Relaxed structures: EuZnS2

In EuZnS2, every Eu atom was replaced by Sr, Yb or Pb. Each began in the structure of EuZnS2, and the atoms and the lattice relaxed within its symmetry.

YbZnS2 (R-3m), held on the lattice of EuZnS2, relaxed in PBE (VASP):
{"group": "R-3m", "cell": {"a": 3.927, "c": 18.807}, "sites": [["S", "6c", 0, 0, 0.258], ["Yb", "3b", 0, 0, 0.5], ["Zn", "3a", 0, 0, 0]]}
